Relaxed structures: LiLa2NbO6

In LiLa2NbO6, every La atom was replaced by Sc, Lu or Bi. Each began in the structure of LiLa2NbO6, and the atoms and the lattice relaxed within its symmetry.

LiLa2NbO6 (P21/c), relaxed in PBEsol:
{"group": "P2_1/c", "cell": {"a": 5.577, "b": 5.757, "c": 9.629, "beta": 125.04}, "sites": [["La", "4e", 0.2368, 0.5539, 0.248], ["Li", "2a", 0, 0, 0], ["Nb", "2d", 0.5, 0, 0.5], ["O", "4e", 0.1648, 0.6894, 0.9532], ["O", "4e", 0.2594, 0.2144, 0.9467], ["O", "4e", 0.3545, 0.5326, 0.7586]]}

LiLa2NbO6 (P21/c), relaxed in r2SCAN+D3(BJ):
{"group": "P2_1/c", "cell": {"a": 5.601, "b": 5.731, "c": 9.678, "beta": 125.1}, "sites": [["La", "4e", 0.2387, 0.5486, 0.2482], ["Li", "2a", 0, 0, 0], ["Nb", "2d", 0.5, 0, 0.5], ["O", "4e", 0.1686, 0.6927, 0.9547], ["O", "4e", 0.2592, 0.215, 0.9498], ["O", "4e", 0.3499, 0.5286, 0.7586]]}

LiSc2NbO6 (P21/c), relaxed in PBEsol:
{"group": "P2_1/c", "cell": {"a": 5.034, "b": 5.264, "c": 9.419, "beta": 119.57}, "sites": [["Li", "2a", 0, 0, 0], ["Nb", "2d", 0.5, 0, 0.5], ["O", "4e", 0.1328, 0.7032, 0.9318], ["O", "4e", 0.2054, 0.2122, 0.8942], ["O", "4e", 0.4608, 0.6001, 0.7872], ["Sc", "4e", 0.195, 0.5636, 0.239]]}

LiSc2NbO6 (P21/c), relaxed in r2SCAN:
{"group": "P2_1/c", "cell": {"a": 5.066, "b": 5.281, "c": 9.45, "beta": 119.59}, "sites": [["Li", "2a", 0, 0, 0], ["Nb", "2d", 0.5, 0, 0.5], ["O", "4e", 0.1348, 0.7016, 0.9348], ["O", "4e", 0.2057, 0.213, 0.8931], ["O", "4e", 0.46, 0.602, 0.7878], ["Sc", "4e", 0.1955, 0.5616, 0.2373]]}

LiSc2NbO6 (P21/c), relaxed in r2SCAN+D3(BJ):
{"group": "P2_1/c", "cell": {"a": 5.057, "b": 5.278, "c": 9.316, "beta": 119.75}, "sites": [["Li", "2a", 0, 0, 0], ["Nb", "2d", 0.5, 0, 0.5], ["O", "4e", 0.1332, 0.6991, 0.9363], ["O", "4e", 0.2089, 0.2103, 0.8954], ["O", "4e", 0.4523, 0.5979, 0.7829], ["Sc", "4e", 0.1956, 0.5636, 0.2362]]}

LiLu2NbO6 (P21/c), relaxed in r2SCAN:
{"group": "P2_1/c", "cell": {"a": 5.247, "b": 5.521, "c": 9.334, "beta": 121.23}, "sites": [["Li", "2a", 0, 0, 0], ["Lu", "4e", 0.2041, 0.5681, 0.2393], ["Nb", "2d", 0.5, 0, 0.5], ["O", "4e", 0.1419, 0.6936, 0.9407], ["O", "4e", 0.2283, 0.2116, 0.9119], ["O", "4e", 0.4208, 0.5715, 0.7724]]}

LiLu2NbO6 (P21/c), relaxed in r2SCAN+D3(BJ):
{"group": "P2_1/c", "cell": {"a": 5.229, "b": 5.522, "c": 9.234, "beta": 121.59}, "sites": [["Li", "2a", 0, 0, 0], ["Lu", "4e", 0.2064, 0.57, 0.24], ["Nb", "2d", 0.5, 0, 0.5], ["O", "4e", 0.1396, 0.6916, 0.9409], ["O", "4e", 0.2327, 0.2091, 0.9154], ["O", "4e", 0.4131, 0.5667, 0.7679]]}

LiBi2NbO6 (P21/c), unstable to distortion according to a learned potential, relaxed in PBEsol:
{"group": "P2_1/c", "cell": {"a": 5.496, "b": 5.881, "c": 9.442, "beta": 124.45}, "sites": [["Bi", "4e", 0.2415, 0.5553, 0.2504], ["Li", "2a", 0, 0, 0], ["Nb", "2d", 0.5, 0, 0.5], ["O", "4e", 0.1457, 0.6707, 0.949], ["O", "4e", 0.2814, 0.2066, 0.9432], ["O", "4e", 0.372, 0.5397, 0.7565]]}

LiBi2NbO6 (P21/c), unstable to distortion according to a learned potential, relaxed in r2SCAN:
{"group": "P2_1/c", "cell": {"a": 5.519, "b": 5.921, "c": 9.486, "beta": 124.37}, "sites": [["Bi", "4e", 0.2432, 0.5507, 0.2512], ["Li", "2a", 0, 0, 0], ["Nb", "2d", 0.5, 0, 0.5], ["O", "4e", 0.1444, 0.6673, 0.9482], ["O", "4e", 0.2858, 0.2064, 0.9432], ["O", "4e", 0.3757, 0.54, 0.7577]]}

LiBi2NbO6 (P21/c), unstable to distortion according to a learned potential, relaxed in r2SCAN+D3(BJ):
{"group": "P2_1/c", "cell": {"a": 5.489, "b": 5.877, "c": 9.448, "beta": 124.37}, "sites": [["Bi", "4e", 0.2425, 0.5522, 0.2509], ["Li", "2a", 0, 0, 0], ["Nb", "2d", 0.5, 0, 0.5], ["O", "4e", 0.1449, 0.6703, 0.9492], ["O", "4e", 0.2829, 0.206, 0.9442], ["O", "4e", 0.3721, 0.5385, 0.7566]]}

LiLu2NbO6 (P21/c), held on the lattice of LiLa2NbO6, relaxed in HSE06:
{"group": "P2_1/c", "cell": {"a": 5.603, "b": 5.797, "c": 9.682, "beta": 124.99}, "sites": [["Li", "2a", 0, 0, 0], ["Lu", "4e", 0.2157, 0.5482, 0.2214], ["Nb", "2d", 0.5, 0, 0.5], ["O", "4e", 0.1584, 0.666, 0.9667], ["O", "4e", 0.2328, 0.2273, 0.8932], ["O", "4e", 0.4125, 0.5982, 0.7781]]}

LiLu2NbO6 (P21/c), held on the lattice of LiLa2NbO6, relaxed in PBEsol:
{"group": "P2_1/c", "cell": {"a": 5.577, "b": 5.757, "c": 9.629, "beta": 125.03}, "sites": [["Li", "2a", 0, 0, 0], ["Lu", "4e", 0.2161, 0.5504, 0.2223], ["Nb", "2d", 0.5, 0, 0.5], ["O", "4e", 0.1547, 0.6676, 0.9649], ["O", "4e", 0.2318, 0.2231, 0.8943], ["O", "4e", 0.4115, 0.5953, 0.7749]]}

LiLu2NbO6 (P21/c), held on the lattice of LiLa2NbO6, relaxed in r2SCAN:
{"group": "P2_1/c", "cell": {"a": 5.62, "b": 5.777, "c": 9.71, "beta": 125.07}, "sites": [["Li", "2a", 0, 0, 0], ["Lu", "4e", 0.2159, 0.5481, 0.2214], ["Nb", "2d", 0.5, 0, 0.5], ["O", "4e", 0.1565, 0.6668, 0.9661], ["O", "4e", 0.2312, 0.225, 0.8925], ["O", "4e", 0.4138, 0.5988, 0.7774]]}

LiLu2NbO6 (P21/c), held on the lattice of LiLa2NbO6, relaxed in r2SCAN+D3(BJ):
{"group": "P2_1/c", "cell": {"a": 5.601, "b": 5.732, "c": 9.677, "beta": 125.11}, "sites": [["Li", "2a", 0, 0, 0], ["Lu", "4e", 0.2165, 0.5504, 0.2234], ["Nb", "2d", 0.5, 0, 0.5], ["O", "4e", 0.1547, 0.6692, 0.9634], ["O", "4e", 0.2327, 0.2213, 0.8961], ["O", "4e", 0.4115, 0.5934, 0.7752]]}
